Computed properties of Zr3Si4C3Ge4 (R3m)

This crystal was modelled from Sn3Si4C3Ge4 (R3m; itself made from SiGe by substitution) by replacing Sn by Zr.

How was it computed?
Our DFT code relaxed the cell in r2SCAN+rVV10, with our DFT code's soft PAW datasets, plane waves to 500 eV, Gaussian smearing of 0.1 eV. That geometry also served for LDA (VASP). A copy was also relaxed with rVV10 (our DFT code).

Computing times, on virtual CPUs of a shared Intel Xeon (Granite Rapids) server
Method | k-points | One run
r2SCAN+rVV10 (our DFT code) | 11×11×11 | 2.1 min on 12 CPUs
rVV10 (our DFT code) | 11×11×11 | 2.5 min on 6 CPUs
LDA (VASP) | 11×11×11 | not given
r2SCAN (our DFT code) | 11×11×11 | 5.3 min on 2 CPUs
One run is the wall time to compute the 14-atom cell from scratch, at fixed geometry with those k-points, plus any analysis of its bands, orbitals and charges, which differs between methods.

A machine-learned potential finds that this structure, once disturbed, distorts and gains at least 155 meV per atom. The density of states is a broadened average over interpolated bands, and can be 20% or more from the value at the Fermi level itself. The formation energy's elemental references include diamond-cubic C.

Where are the atoms?
The crystal is trigonal, R3m (No. 160, hexagonal axes), with a = 3.309 Å, c = 75.571 Å. Its sites are C 3a (0, 0, 0.3246), 3a (0, 0, 0.1673), 3a (0, 0, 0.4686); Si 3a (0, 0, 0.9984), 3a (0, 0, 0.2993), 3a (0, 0, 0.1419), 3a (0, 0, 0.7137); Ge 3a (0, 0, 0.6145), 3a (0, 0, 0.8823), 3a (0, 0, 0.7447), 3a (0, 0, 0.0301); Zr 3a (0, 0, 0.5786), 3a (0, 0, 0.8461), 3a (0, 0, 0.4398).

What is known of its stability?
In r2SCAN+rVV10 it is unstable against its elements.

What does the calculation predict?
Method | Formation energy (eV/atom) | Volume per atom (Å³) | Density of states within 0.4 eV of E_F (states/eV per atom)
r2SCAN+rVV10 | 0.164 | 17.06 | 0.40
rVV10 | 0.199 | 17.69 | 0.46
LDA | n/a | n/a | 0.45

It has no band gap in r2SCAN+rVV10, and the states at the Fermi level are mainly Zr d and Ge p.